Relaxed structures: Na2SrSnI6

In Na2SrSnI6, every Sn atom was replaced by Ge or Pb. Each began in the structure of Na2SrSnI6, and the atoms and the lattice relaxed within its symmetry.

Na2SrSnI6 (R3), relaxed in PBEsol+D3 (SIESTA):
{"group": "R3", "cell": {"a": 7.923, "c": 21.175}, "sites": [["I", "9b", 0.0219, 0.3496, 0.5728], ["I", "9b", 0.0372, 0.691, 0.0736], ["Na", "3a", 0, 0, 0.5028], ["Na", "3a", 0, 0, 0.9977], ["Sn", "3a", 0, 0, 0.311], ["Sr", "3a", 0, 0, 0.805]]}

Na2SrGeI6 (R3), relaxed in r2SCAN (our DFT code):
{"group": "R3", "cell": {"a": 7.952, "c": 21.697}, "sites": [["Ge", "3a", 0, 0, 0.6841], ["I", "9b", 0.0008, 0.3534, 0.4262], ["I", "9b", 0.0041, 0.7012, 0.5987], ["Na", "3a", 0, 0, 0.0012], ["Na", "3a", 0, 0, 0.4952], ["Sr", "3a", 0, 0, 0.1889]]}

Na2SrGeI6 (R3), relaxed in PBEsol (our DFT code):
{"group": "R3", "cell": {"a": 7.89, "c": 21.28}, "sites": [["Ge", "3a", 0, 0, 0.6847], ["I", "9b", 0.0009, 0.3575, 0.4267], ["I", "9b", 0.0029, 0.7027, 0.5986], ["Na", "3a", 0, 0, 0.0004], ["Na", "3a", 0, 0, 0.4934], ["Sr", "3a", 0, 0, 0.1899]]}

Na2SrGeI6 (R3), relaxed in PBEsol+D3 (SIESTA):
{"group": "R3", "cell": {"a": 7.799, "c": 20.978}, "sites": [["Ge", "3a", 0, 0, 0.3155], ["I", "9b", 0.0203, 0.3341, 0.9058], ["I", "9b", 0.0392, 0.684, 0.0705], ["Na", "3a", 0, 0, 0.5076], ["Na", "3a", 0, 0, 0.9968], ["Sr", "3a", 0, 0, 0.8068]]}

Na2SrPbI6 (R3), relaxed in PBEsol+D3 (SIESTA):
{"group": "R3", "cell": {"a": 7.964, "c": 21.158}, "sites": [["I", "9b", 0.0304, 0.3481, 0.5734], ["I", "9b", 0.0367, 0.6915, 0.0742], ["Na", "3a", 0, 0, 0.501], ["Na", "3a", 0, 0, 0.9993], ["Pb", "3a", 0, 0, 0.3079], ["Sr", "3a", 0, 0, 0.8046]]}

Na2SrGeI6 (R3), held on the lattice of Na2SrSnI6, relaxed in r2SCAN (our DFT code):
{"group": "R3", "cell": {"a": 8.074, "c": 22.068}, "sites": [["Ge", "3a", 0, 0, 0.6836], ["I", "9b", 0.0248, 0.3337, 0.7599], ["I", "9b", 0.0365, 0.6685, 0.2661], ["Na", "3a", 0, 0, 0.0002], ["Na", "3a", 0, 0, 0.4937], ["Sr", "3a", 0, 0, 0.1887]]}

Na2SrGeI6 (R3), held on the lattice of Na2SrSnI6, relaxed in PBEsol (our DFT code):
{"group": "R3", "cell": {"a": 8.011, "c": 21.65}, "sites": [["Ge", "3a", 0, 0, 0.6848], ["I", "9b", 0.029, 0.3335, 0.7601], ["I", "9b", 0.0401, 0.6711, 0.2662], ["Na", "3a", 0, 0, 0.4925], ["Na", "3a", 0, 0, 0.9988], ["Sr", "3a", 0, 0, 0.1894]]}

Na2SrGeI6 (R3), held on the lattice of Na2SrSnI6, relaxed in PBEsol+D3 (SIESTA):
{"group": "R3", "cell": {"a": 7.924, "c": 21.174}, "sites": [["Ge", "3a", 0, 0, 0.6854], ["I", "9b", 0.0093, 0.7052, 0.5971], ["I", "9b", 0.0251, 0.3334, 0.7612], ["Na", "3a", 0, 0, 0.0001], ["Na", "3a", 0, 0, 0.4909], ["Sr", "3a", 0, 0, 0.1929]]}
